In2TiAlSb2P2 (P1)

This crystal was built from In2GaAlP4 (I-4; itself made from InP by substitution) by replacing 50% of the P by Sb in an ordered pattern, then replacing Ga by Ti.

Structure relaxed by r2SCAN in our DFT code. Relaxed separately: PBEsol (our DFT code) and the machine-learned potential PET-OMat-S.

Computing times, on virtual CPUs of a shared AMD EPYC server
Method | k-points | One run
r2SCAN (our DFT code) | 7×7×9 | 1.8 min on 16 CPUs
r2SCAN (VASP) | 7×7×9 | not given
PBEsol (our DFT code) | 7×7×9 | 5.9 min on 4 CPUs
r2SCAN+rVV10 (our DFT code) | 7×7×9 | 4.7 min on 4 CPUs
MS1 (VASP) | 7×7×9 | not given
HSE06 (our DFT code) | 7×7×9 | 6.3 min on 16 CPUs
PET-OMat-S | n/a | under 1 s on 1 CPU
One run is the wall time to compute the 8-atom cell from scratch, at fixed geometry with those k-points, plus any analysis of its bands, orbitals and charges, which differs between methods.

r2SCAN tends to overstate a metal's moments. The formation energy's elemental references include orthorhombic P. The density of states is a broadened average over interpolated bands, and can be 20% or more from the value at the Fermi level itself. Bulk In2TiAlSb2P2 was computed with parallel spins. At its relaxed geometry under PBEsol, the lower of two antiparallel starts ends within 15 meV per magnetic atom, so the true order is left open. That test may not hold for r2SCAN, which finds much larger moments.

Property | r2SCAN | PBEsol | PET-OMat-S
Formation energy (eV/atom) | −0.305 | −0.127 | −0.171
Spin moment per atom (μB) | 0.12 | 0.11 | n/a
Volume per atom (Å³) | 27.76 | 27.18 | 28.28
Bulk modulus (GPa) | n/a | n/a | 51
Density of states at E_F (states/eV per atom) | 0.14 | 0.43 | n/a

It has no band gap in r2SCAN, and the states at the Fermi level are mainly Ti d.

At 0 K, PET-OMat-S finds no imaginary vibration in a supercell of 64 atoms.

The crystal is triclinic (P1). Its primitive cell in POSCAR format:
In2TiAlSb2P2
1.0
-3.0098 3.0676 6.1101
2.9607 -3.0327 6.0664
3.0141 3.0367 -6.0922
Al P Sb Ti In
1 2 2 1 2
Direct
0.0305 0.9923 0.0246
0.3595 0.3439 0.4643
0.1176 0.6318 0.9863
0.8777 0.9014 0.5242
0.6477 0.117 0.0218
0.7463 0.3078 0.5533
0.4761 0.492 0.966
0.2446 0.7137 0.4595